Computed properties of Ti3VC2N2 (R3m)

The starting structure is that of TiN (Fm-3m), with 1/2 of the N replaced by C and 1/4 of the Ti replaced by V in one ordered arrangement.

Method
We optimised the atoms and lattice with plane-wave PBEsol in Quantum ESPRESSO, keeping the symmetry. For comparison we relaxed it with the machine-learned potential PET-OMAD-S.

Computing times, on virtual CPUs of a shared server
Method | k-points | One run
PBEsol (Quantum ESPRESSO) | 13×13×13 | 4.1 min on 8 CPUs
LAK (VASP) | 13×13×13 | not given
PET-OMAD-S | n/a | under 1 s on 1 CPU
One run is the wall time to compute the 8-atom cell from scratch, at fixed geometry with those k-points, plus any analysis of its bands, orbitals and charges, which differs between methods.

The density of states is a broadened average over interpolated bands, and can be 20% or more from the value at the Fermi level itself. The formation energy's elemental references include diamond-cubic C.

Properties
Formation energy (eV/atom): PBEsol gives −1.310, PET-OMAD-S gives −1.326
Bulk modulus (GPa): PET-OMAD-S gives 261
Density of states within 0.4 eV of E_F (states/eV per atom): PBEsol gives 0.40

Stability
At 0 K, PET-OMAD-S finds it unstable, with imaginary vibration in a supercell of 32 atoms (down to 49i cm⁻¹).

Structure
The crystal is trigonal, R3m (No. 160, hexagonal axes), with a = 2.979 Å, c = 29.114 Å. Its sites are C 3a (0, 0, 0.6248), 3a (0, 0, 0.3779); N 3a (0, 0, 0.8734), 3a (0, 0, 0.1245); Ti 3a (0, 0, 0.0014), 3a (0, 0, 0.2498), 3a (0, 0, 0.4979); V 3a (0, 0, 0.7503).